Relaxed structures from a DFT study of Cl on O's site in Si2ON2 (Cmc21)

They can include metastable forms and reference structures, such as a clean host or a free molecule. Learned potentials proposed many of the starting structures, and made any amorphous part.

A periodic cell (ClN32O15Si32, charge +1), relaxed in DD-RSH-CAM:
80
Lattice="8.8846 -5.5009 0 -8.8846 -5.5009 0 0 -5.5009 -9.712" pbc="T T T"
O -4.511 -12.583 -9.565
O 4.511 -12.582 -9.567
O 0 -9.969 -9.483
Cl 0 -14.822 -9.341
N -6.91 -11.683 -8.952
N 6.909 -11.684 -8.952
N -2.007 -11.704 -8.95
N 2.007 -11.704 -8.95
N -6.165 -8.932 -8.947
N -2.452 -8.946 -8.946
N 2.451 -8.946 -8.946
N 6.166 -8.932 -8.947
Si -1.574 -11.838 -7.29
Si 1.573 -11.838 -7.291
Si -2.814 -9.074 -7.27
Si 2.813 -9.075 -7.27
Si -1.579 -6.297 -7.276
Si 1.578 -6.297 -7.276
Si -5.928 -9.059 -7.242
Si 5.927 -9.059 -7.243
O -0.001 -12.144 -7.118
O 0 -6.523 -7.097
O -4.374 -9.342 -6.984
O 4.373 -9.343 -6.985
N -2.487 -13.074 -6.523
N 2.486 -13.073 -6.523
N -6.866 -10.313 -6.535
N -1.927 -10.334 -6.525
N 1.926 -10.335 -6.525
N 6.866 -10.313 -6.534
N -2.432 -7.571 -6.524
N 2.431 -7.571 -6.524
Si -1.566 -10.183 -4.856
Si 1.566 -10.183 -4.856
Si -6.015 -7.427 -4.856
Si -2.864 -7.424 -4.869
Si 2.864 -7.424 -4.869
Si 6.015 -7.427 -4.856
Si -1.578 -4.68 -4.874
Si 1.577 -4.68 -4.874
O -4.439 -7.17 -4.655
O 4.439 -7.17 -4.655
O 0 -4.428 -4.705
O 0 -9.914 -4.61
N -1.981 -11.674 -4.092
N 1.981 -11.673 -4.092
N -6.447 -8.917 -4.101
N -2.467 -8.923 -4.107
N 2.467 -8.923 -4.107
N 6.447 -8.918 -4.101
N -1.981 -6.17 -4.1
N 1.981 -6.17 -4.1
Si -2.925 -9.045 -2.469
Si 2.924 -9.045 -2.469
Si -7.303 -6.312 -2.437
Si -1.573 -6.337 -2.44
Si 1.572 -6.337 -2.44
Si 7.302 -6.312 -2.437
Si -2.817 -3.579 -2.443
Si 2.816 -3.579 -2.443
O 0 -11.945 -2.201
O -4.489 -9.304 -2.242
O 4.489 -9.303 -2.241
O 0 -6.628 -2.237
N -2.107 -10.344 -1.672
N 2.106 -10.344 -1.672
N -6.495 -7.604 -1.663
N -2.487 -7.582 -1.668
N 2.486 -7.582 -1.667
N 6.494 -7.604 -1.663
N -1.963 -4.847 -1.665
N 1.962 -4.846 -1.665
Si -2.949 -7.4 -0.022
Si 2.948 -7.4 -0.022
Si -6.935 -4.697 -0.016
Si -1.573 -4.715 -0.001
Si 1.572 -4.715 -0.001
Si 6.935 -4.697 -0.015
Si -2.827 -1.972 -0.019
Si 2.826 -1.972 -0.019

A periodic cell (ClN32O15Si32, net moment 1 μB), relaxed in DD-RSH-CAM:
80
Lattice="8.8846 -5.5009 0 -8.8846 -5.5009 0 0 -5.5009 -9.712" pbc="T T T"
Si -2.909 -12.949 -9.705
Si 2.909 -12.944 -9.708
Si -1.583 -10.213 -9.705
Si 1.58 -10.209 -9.705
Si -2.836 -7.447 -9.708
Si 2.834 -7.442 -9.709
O -4.479 -12.668 -9.504
O 4.478 -12.664 -9.512
O -0.002 -9.984 -9.509
N -2.565 -14.471 -8.94
N 2.571 -14.466 -8.939
N -6.927 -11.67 -8.946
N -2.017 -11.697 -8.935
N 2.018 -11.692 -8.937
N 6.92 -11.68 -8.94
N -2.44 -8.938 -8.935
N 2.433 -8.931 -8.935
Si -1.579 -11.841 -7.282
Si 1.579 -11.837 -7.284
Si -5.977 -9.082 -7.269
Si -2.84 -9.081 -7.272
Si 2.838 -9.077 -7.273
Si 5.978 -9.085 -7.271
Si -1.575 -6.318 -7.277
Si 1.571 -6.312 -7.28
O 0 -12.106 -7.101
O -0.001 -6.566 -7.059
O -4.409 -9.342 -7.029
O 4.408 -9.34 -7.034
N -2.464 -13.096 -6.514
N 2.465 -13.092 -6.515
N -6.887 -10.33 -6.516
N -1.963 -10.345 -6.511
N 1.962 -10.341 -6.512
N 6.883 -10.334 -6.515
N -2.443 -7.586 -6.512
N 2.444 -7.58 -6.517
Si -6.021 -7.444 -4.854
Si -2.867 -7.443 -4.856
Si 2.867 -7.44 -4.86
Si 6.021 -7.446 -4.853
Si -1.581 -4.692 -4.857
Si 1.579 -4.689 -4.857
Si -1.574 -10.197 -4.848
Si 1.574 -10.194 -4.849
O -4.444 -7.193 -4.657
O 4.444 -7.192 -4.659
O -0.001 -4.445 -4.67
O 0 -9.938 -4.633
N -1.99 -11.686 -4.084
N 1.991 -11.683 -4.086
N -6.438 -8.928 -4.082
N -2.454 -8.933 -4.088
N 2.454 -8.928 -4.09
N 6.437 -8.932 -4.082
N -2.004 -6.176 -4.089
N 2.005 -6.173 -4.09
Si -2.874 -9.077 -2.431
Si 2.874 -9.073 -2.433
Si -7.307 -6.329 -2.428
Si -1.589 -6.325 -2.433
Si 1.588 -6.322 -2.435
Si 7.307 -6.332 -2.425
Si -2.859 -3.581 -2.424
Si 2.858 -3.579 -2.424
O 0 -6.539 -2.296
O 0.001 -12.085 -2.238
O -4.449 -9.339 -2.233
O 4.448 -9.338 -2.233
N -2.003 -10.349 -1.659
N 2.002 -10.346 -1.661
N -6.442 -7.593 -1.656
N -2.487 -7.58 -1.66
N 2.487 -7.576 -1.663
N 6.443 -7.598 -1.655
N -1.995 -4.844 -1.651
N 1.991 -4.841 -1.651
Cl 0.008 -8.519 -0.293
Si -7.294 -4.653 -0.006
Si 7.298 -4.666 -0.002

A periodic cell (ClN32O15Si32, charge -1), relaxed in DD-RSH-CAM:
80
Lattice="8.8846 -5.5009 0 -8.8846 -5.5009 0 0 -5.5009 -9.712" pbc="T T T"
Si -1.306 -15.677 -9.692
Si 1.297 -15.661 -9.694
Si -2.851 -12.985 -9.697
Si 2.851 -12.98 -9.698
Si -1.591 -10.21 -9.701
Si 1.59 -10.204 -9.7
Si -2.857 -7.431 -9.693
Si 2.855 -7.424 -9.693
O -4.438 -12.755 -9.476
O 4.438 -12.75 -9.482
O -0.001 -10.001 -9.525
N -2.417 -14.49 -8.942
N 2.42 -14.484 -8.94
N -6.934 -11.679 -8.948
N -2.046 -11.675 -8.918
N 2.05 -11.669 -8.918
N 6.933 -11.688 -8.944
N -2.433 -8.932 -8.93
N 2.428 -8.924 -8.93
Si -1.586 -11.836 -7.279
Si 1.588 -11.831 -7.28
Si -6.034 -9.098 -7.3
Si -2.871 -9.087 -7.28
Si 2.869 -9.081 -7.281
Si 6.034 -9.101 -7.302
Si -1.575 -6.342 -7.287
Si 1.574 -6.335 -7.291
O 0.001 -12.051 -7.095
O -4.45 -9.335 -7.088
O 4.449 -9.333 -7.093
O 0 -6.599 -7.048
N -2.432 -13.115 -6.506
N 2.435 -13.109 -6.506
N -2.005 -10.351 -6.5
N 6.896 -10.354 -6.511
N -6.901 -10.349 -6.511
N 2.004 -10.346 -6.5
N -2.459 -7.6 -6.509
N 2.461 -7.593 -6.512
Si -6.037 -7.453 -4.85
Si -2.878 -7.454 -4.851
Si 6.038 -7.457 -4.851
Si 2.878 -7.45 -4.854
Si -1.585 -4.702 -4.855
Si 1.583 -4.697 -4.854
Si -1.581 -10.201 -4.845
Si 1.582 -10.196 -4.845
O 0 -9.949 -4.668
O -4.457 -7.214 -4.666
O 4.459 -7.213 -4.669
O -0.001 -4.457 -4.67
N -1.986 -11.69 -4.072
N 1.989 -11.684 -4.072
N -6.437 -8.935 -4.069
N -2.446 -8.936 -4.076
N 2.445 -8.93 -4.076
N 6.434 -8.94 -4.07
N -2.041 -6.172 -4.092
N 2.043 -6.167 -4.093
Si -2.827 -9.088 -2.401
Si 2.825 -9.084 -2.401
O 0 -6.43 -2.437
Si -7.316 -6.329 -2.408
Si -1.6 -6.309 -2.442
Si 1.6 -6.304 -2.443
Si 7.316 -6.335 -2.408
Si -2.896 -3.579 -2.412
Si 2.893 -3.574 -2.412
O 0 -12.174 -2.237
O -4.413 -9.367 -2.227
O 4.411 -9.369 -2.227
N -6.396 -7.575 -1.654
N -2.506 -7.558 -1.677
N 2.508 -7.552 -1.679
N 6.398 -7.582 -1.654
N -1.886 -10.325 -1.647
N 1.88 -10.318 -1.648
N -2.013 -4.835 -1.644
N 2.01 -4.83 -1.645
Cl 0.007 -8.115 -0.367

A periodic cell (ClN32O15Si32, charge -2, net moment 1 μB), relaxed in DD-RSH-CAM:
80
Lattice="8.8846 -5.5009 0 -8.8846 -5.5009 0 0 -5.5009 -9.712" pbc="T T T"
Si 2.88 -12.972 -9.684
Si -1.597 -10.221 -9.71
Si 1.59 -10.202 -9.69
Si -2.84 -7.428 -9.703
Si 2.86 -7.421 -9.688
Si 1.177 -15.644 -9.555
O -4.423 -12.774 -9.489
O 4.469 -12.678 -9.49
O -0.007 -9.998 -9.516
N -2.392 -14.526 -8.971
N 2.509 -14.466 -8.941
N -6.934 -11.699 -8.942
N -2.048 -11.687 -8.93
N 2.071 -11.652 -8.902
N 6.975 -11.719 -8.948
N -2.452 -8.946 -8.947
N 2.441 -8.929 -8.93
Si -1.58 -11.844 -7.293
Si 1.597 -11.821 -7.271
Si -6.017 -9.083 -7.299
Si -2.865 -9.083 -7.289
Si 2.874 -9.067 -7.277
Si 6.049 -9.123 -7.334
Si -1.543 -6.341 -7.294
Si 1.566 -6.3 -7.295
O 0.008 -12.042 -7.088
O 4.456 -9.334 -7.104
O -4.433 -9.322 -7.048
O 0.012 -6.635 -6.969
N -2.429 -13.129 -6.53
N 2.437 -13.095 -6.489
N -1.995 -10.353 -6.52
N 6.891 -10.367 -6.512
N -6.849 -10.345 -6.484
N 2.005 -10.331 -6.487
N -2.454 -7.597 -6.523
N 2.464 -7.581 -6.51
Si -1.591 -10.21 -4.86
Si -2.881 -7.458 -4.871
Si 6.029 -7.476 -4.876
Si 2.868 -7.448 -4.851
Si -1.581 -4.711 -4.864
Si 1.591 -4.69 -4.852
Si 1.577 -10.186 -4.83
Si -6.043 -7.435 -4.833
O -0.011 -9.954 -4.666
O -4.457 -7.202 -4.662
O 4.454 -7.226 -4.674
O 0.001 -4.45 -4.68
N -2.001 -11.706 -4.11
N 6.424 -8.956 -4.082
N -6.457 -8.915 -4.059
N -2.467 -8.945 -4.101
N 2.424 -8.916 -4.054
N -2.031 -6.185 -4.104
N 2.045 -6.159 -4.082
N 1.999 -11.661 -4.047
Si -1.597 -6.324 -2.453
Si -2.857 -9.103 -2.425
Si 2.796 -9.09 -2.363
O 0.003 -6.438 -2.44
Si -7.34 -6.288 -2.373
Si 1.605 -6.303 -2.433
Si 7.295 -6.341 -2.44
Si -2.91 -3.592 -2.421
Si 2.861 -3.552 -2.404
O -0.02 -12.184 -2.305
O 4.396 -9.38 -2.231
O -4.447 -9.343 -2.244
N -1.964 -10.355 -1.693
N -2.497 -7.579 -1.696
N 6.4 -7.6 -1.669
N 2.523 -7.535 -1.668
N -2.015 -4.848 -1.657
N 1.837 -10.293 -1.597
N -6.419 -7.559 -1.645
N 1.99 -4.818 -1.641
Cl 0.042 -8.073 -0.296
Si -1.237 -10.234 -0.04
Si -2.831 -7.519 0.001

A periodic cell (ClN32O15Si32, charge -3), relaxed in DD-RSH-CAM:
80
Lattice="8.8846 -5.5009 0 -8.8846 -5.5009 0 0 -5.5009 -9.712" pbc="T T T"
Si 2.879 -12.986 -9.673
Si 1.601 -10.206 -9.685
Si -2.842 -7.452 -9.708
O -4.389 -12.817 -9.531
O 4.476 -12.677 -9.513
O -0.005 -10.02 -9.52
Si -7.773 -10.18 -9.385
N -2.397 -14.556 -8.975
N -6.88 -11.731 -9.005
N 2.544 -14.461 -8.913
N -2.052 -11.703 -8.927
N 6.967 -11.75 -8.944
N 2.105 -11.639 -8.891
N -2.452 -8.968 -8.949
N 2.445 -8.932 -8.946
Si 1.424 -6.085 -7.415
Si -1.562 -11.855 -7.296
Si 1.62 -11.789 -7.264
Si -5.999 -9.056 -7.274
Si -2.859 -9.092 -7.286
Si 6.03 -9.131 -7.34
Si 2.84 -8.986 -7.274
Si -1.547 -6.353 -7.288
O 0.026 -12.021 -7.082
O 4.435 -9.289 -7.113
O -4.416 -9.309 -7.024
O -0.023 -6.694 -6.9
N -2.407 -13.144 -6.538
N 2.462 -13.054 -6.477
N -1.991 -10.367 -6.523
N 6.854 -10.386 -6.509
N 2.001 -10.291 -6.489
N -2.467 -7.607 -6.521
N 2.419 -7.505 -6.544
N -6.767 -10.319 -6.424
Si -1.59 -10.226 -4.864
Si -2.885 -7.473 -4.871
Si 6.02 -7.492 -4.891
Si 2.845 -7.415 -4.904
Si -1.581 -4.727 -4.872
Si 1.579 -10.158 -4.831
Si -6.048 -7.415 -4.818
Si 1.606 -4.685 -4.841
O -0.019 -9.954 -4.663
O 4.45 -7.229 -4.708
O 0 -4.469 -4.692
O -4.455 -7.206 -4.635
N -1.997 -11.729 -4.123
N -2.478 -8.967 -4.108
N 6.423 -8.971 -4.089
N 2.417 -8.881 -4.067
N -2.023 -6.205 -4.105
N 2.06 -6.142 -4.061
N 2 -11.636 -4.05
N -6.482 -8.891 -4.048
Si 7.299 -6.367 -2.453
Si -1.583 -6.348 -2.456
Si -2.868 -9.126 -2.434
Si 2.781 -9.084 -2.37
O 0.014 -6.469 -2.426
Si -7.331 -6.253 -2.361
Si 1.618 -6.308 -2.424
Si -2.912 -3.612 -2.429
Si 2.848 -3.543 -2.409
O -0.014 -12.181 -2.311
O -4.459 -9.342 -2.256
O 4.395 -9.377 -2.25
N -2.007 -10.395 -1.707
N -6.407 -7.552 -1.666
N -2.465 -7.612 -1.705
N 6.419 -7.63 -1.672
N 2.532 -7.53 -1.658
N -2.018 -4.873 -1.661
N 1.826 -10.264 -1.616
N 1.984 -4.812 -1.639
Cl 0.071 -8.026 -0.159
Si 7.619 -4.775 -0.059
Si -2.801 -7.55 -0.009
Si -1.595 -4.741 0
Si 2.892 -1.943 -0.004
